Relaxed structures: Cu

Films of Cu with (111) faces were cut to different thicknesses. Each has the bulk's composition, and bare surfaces. The in-plane lattice was held at the bulk's, and all atoms relaxed.

The (111) surface of Cu (Fm-3m), 4.1 Å film, relaxed in PBEsol (VASP):
2
Lattice="2.522 0 0 -1.261 2.1841 0 0 0 15.0544" pbc="T T F"
Cu 0 1.456 6.508
Cu 1.261 0.728 8.547

The (111) surface of Cu (Fm-3m), 16.4 Å film, relaxed in PBEsol (VASP):
8
Lattice="2.522 0 0 -1.261 2.1841 0 0 0 27.3805" pbc="T T F"
Cu 0 1.456 6.511
Cu 1.261 0.728 8.551
Cu 0 0 10.602
Cu 0 1.456 12.66
Cu 1.261 0.728 14.721
Cu 0 0 16.778
Cu 0 1.456 18.829
Cu 1.261 0.728 20.87

The (111) surface of Cu (Fm-3m), 22.6 Å film, relaxed in PBEsol (VASP):
11
Lattice="2.522 0 0 -1.261 2.1841 0 0 0 33.5435" pbc="T T F"
Cu 0 1.456 6.498
Cu 1.261 0.728 8.539
Cu 0 0 10.591
Cu 0 1.456 12.649
Cu 1.261 0.728 14.711
Cu 0 0 16.772
Cu 0 1.456 18.833
Cu 1.261 0.728 20.894
Cu 0 0 22.953
Cu 0 1.456 25.004
Cu 1.261 0.728 27.045
